Ta2MoCo (P4/mmm)

The starting structure is a calculated one from the Alexandria database (agm003176409).

Structure relaxed by r2SCAN in the program VASP. Also run on that structure: SG4 (VASP). Relaxed separately: PBEsol (VASP) and the machine-learned potential MACE-MPA-0.

Computing times, on virtual CPUs of a shared AMD EPYC server
Method | k-points | One run
r2SCAN (VASP) | 12×12×7 | not given
r2SCAN (GPAW) | 12×12×7 | 93 s on 8 CPUs
PBEsol (VASP) | 12×12×7 | not given
SG4 (VASP) | 12×12×7 | not given
MACE-MPA-0 | n/a | under 1 s on 1 CPU
PBEsol+DMFT (w2dynamics) | 12×12×6 | not given
One run is the wall time to compute the 4-atom cell from scratch, at fixed geometry with those k-points, plus any analysis of its bands, orbitals and charges, which differs between methods. DMFT's k-points and times are for primitive cells, which can have fewer atoms, and one run covers its bands and all the iterations of its loop.

The properties listed below are for a state with no moment on Co. The Fermi velocity is from interpolated bands, which at times puts it 10 to 20% too low. SG4 is a GGA for solids, built on the semiclassical atom's expansion to fourth order. The density of states is a broadened average over interpolated bands, and can be 20% or more from the value at the Fermi level itself.

data_Ta2MoCo
_symmetry_space_group_name_H-M 'P4/mmm'
_symmetry_Int_Tables_number 123
_cell_length_a 3.176
_cell_length_b 3.176
_cell_length_c 6.115
_cell_angle_alpha 90
_cell_angle_beta 90
_cell_angle_gamma 90
loop_
_atom_site_label
_atom_site_fract_x
_atom_site_fract_y
_atom_site_fract_z
Co1 0.5 0.5 0.5
Mo1 0.5 0.5 0
Ta1 0 0 0.2565

At 0 K, PBEsol finds no imaginary vibration at the zone centre.

Property | r2SCAN | PBEsol | MACE-MPA-0 | SG4
Formation energy (eV/atom) | −0.094 | −0.154 | −0.152 | n/a
Volume per atom (Å³) | 15.42 | 15.11 | 15.55 | n/a
Bulk modulus (GPa) | n/a | 243 | 203 | n/a
Density of states at E_F (states/eV per atom) | 0.75 | 0.80 | n/a | 0.82
Shear modulus (GPa) | n/a | 79 | 73 | n/a
Debye temperature from elasticity (K) | n/a | 319 | 308 | n/a
Highest phonon at Γ (cm⁻¹) | n/a | 252 | 191 | n/a
Mean Fermi velocity (10⁵ m/s) | 3.5 | 3.4 | n/a | 3.3

It has no band gap in r2SCAN, and the states at the Fermi level are mainly Co d and Ta d. Dynamical mean-field theory (PBEsol+DMFT in w2dynamics; U = 7.3 eV and J = 0.88 eV on Co d; U = 3.2 eV and J = 0.53 eV on Mo d) describes the paramagnet at 600 K. Such results depend on U and J. The paramagnet is a Fermi liquid. It has a mass enhancement of 1.4 and no large unscreened d moment.